Relaxed structures: TaMoCuAl5

Biaxial strain was applied to TaMoCuAl5 in the (001) plane. Positive strain is tensile. Indices refer to the conventional cell of the ordered crystal (P4/mmm). The atoms and the rest of the lattice relaxed, so that the only stress is the imposed one.

TaMoCuAl5 (P4/mmm), relaxed in r2SCAN (VASP):
{"group": "P4/mmm", "cell": {"a": 3.786, "c": 8.357}, "sites": [["Al", "1c", 0.5, 0.5, 0], ["Al", "4i", 0, 0.5, 0.2648], ["Cu", "1b", 0, 0, 0.5], ["Mo", "1d", 0.5, 0.5, 0.5], ["Ta", "1a", 0, 0, 0]]}

TaMoCuAl5 (P4/mmm), -1% biaxial strain in the (001) plane, relaxed in r2SCAN (VASP):
{"group": "P4/mmm", "cell": {"a": 3.748, "c": 8.398}, "sites": [["Al", "1c", 0.5, 0.5, 0], ["Al", "4i", 0, 0.5, 0.2646], ["Cu", "1b", 0, 0, 0.5], ["Mo", "1d", 0.5, 0.5, 0.5], ["Ta", "1a", 0, 0, 0]]}

TaMoCuAl5 (P4/mmm), -1% biaxial strain in the (001) plane, relaxed in PBEsol (VASP):
{"group": "P4/mmm", "cell": {"a": 3.743, "c": 8.391}, "sites": [["Al", "1c", 0.5, 0.5, 0], ["Al", "4i", 0, 0.5, 0.2649], ["Cu", "1b", 0, 0, 0.5], ["Mo", "1d", 0.5, 0.5, 0.5], ["Ta", "1a", 0, 0, 0]]}

TaMoCuAl5 (P4/mmm), -2% biaxial strain in the (001) plane, relaxed in r2SCAN (VASP):
{"group": "P4/mmm", "cell": {"a": 3.71, "c": 8.435}, "sites": [["Al", "1c", 0.5, 0.5, 0], ["Al", "4i", 0, 0.5, 0.2644], ["Cu", "1b", 0, 0, 0.5], ["Mo", "1d", 0.5, 0.5, 0.5], ["Ta", "1a", 0, 0, 0]]}

TaMoCuAl5 (P4/mmm), -2% biaxial strain in the (001) plane, relaxed in PBEsol (VASP):
{"group": "P4/mmm", "cell": {"a": 3.705, "c": 8.43}, "sites": [["Al", "1c", 0.5, 0.5, 0], ["Al", "4i", 0, 0.5, 0.2647], ["Cu", "1b", 0, 0, 0.5], ["Mo", "1d", 0.5, 0.5, 0.5], ["Ta", "1a", 0, 0, 0]]}

TaMoCuAl5 (P4/mmm), -3% biaxial strain in the (001) plane, relaxed in r2SCAN (VASP):
{"group": "P4/mmm", "cell": {"a": 3.673, "c": 8.472}, "sites": [["Al", "1c", 0.5, 0.5, 0], ["Al", "4i", 0, 0.5, 0.2642], ["Cu", "1b", 0, 0, 0.5], ["Mo", "1d", 0.5, 0.5, 0.5], ["Ta", "1a", 0, 0, 0]]}

TaMoCuAl5 (P4/mmm), -3% biaxial strain in the (001) plane, relaxed in PBEsol (VASP):
{"group": "P4/mmm", "cell": {"a": 3.667, "c": 8.467}, "sites": [["Al", "1c", 0.5, 0.5, 0], ["Al", "4i", 0, 0.5, 0.2645], ["Cu", "1b", 0, 0, 0.5], ["Mo", "1d", 0.5, 0.5, 0.5], ["Ta", "1a", 0, 0, 0]]}

TaMoCuAl5 (P4/mmm), -3% biaxial strain in the (001) plane, other dimensions held, relaxed in r2SCAN (VASP):
{"group": "P4/mmm", "cell": {"a": 3.673, "c": 8.359}, "sites": [["Al", "1c", 0.5, 0.5, 0], ["Al", "4i", 0, 0.5, 0.2638], ["Cu", "1b", 0, 0, 0.5], ["Mo", "1d", 0.5, 0.5, 0.5], ["Ta", "1a", 0, 0, 0]]}

TaMoCuAl5 (P4/mmm), -3% biaxial strain in the (001) plane, other dimensions held, relaxed in PBEsol (VASP):
{"group": "P4/mmm", "cell": {"a": 3.667, "c": 8.349}, "sites": [["Al", "1c", 0.5, 0.5, 0], ["Al", "4i", 0, 0.5, 0.2641], ["Cu", "1b", 0, 0, 0.5], ["Mo", "1d", 0.5, 0.5, 0.5], ["Ta", "1a", 0, 0, 0]]}
